Relaxed structures: Te

In pure Te, every Te atom was replaced by S or Se. Each began in the structure of Te, and the atoms and the lattice relaxed within its symmetry.

Te (P3221), relaxed in PBE+D3(BJ) (CP2K):
{"group": "P3_221", "cell": {"a": 4.354, "c": 5.972}, "sites": [["Te", "3b", 0, 0.7111, "5/6"]]}

S (P3221), unstable to distortion according to a learned potential, relaxed in PBE+D3(BJ) (CP2K):
{"group": "P3_221", "cell": {"a": 4.24, "c": 4.441}, "sites": [["S", "3b", 0, 0.7997, "5/6"]]}

Se (P3221), relaxed in PBEsol+D3(BJ) (Quantum ESPRESSO):
{"group": "P3_221", "cell": {"a": 3.875, "c": 5.144}, "sites": [["Se", "3b", 0, 0.738, "5/6"]]}
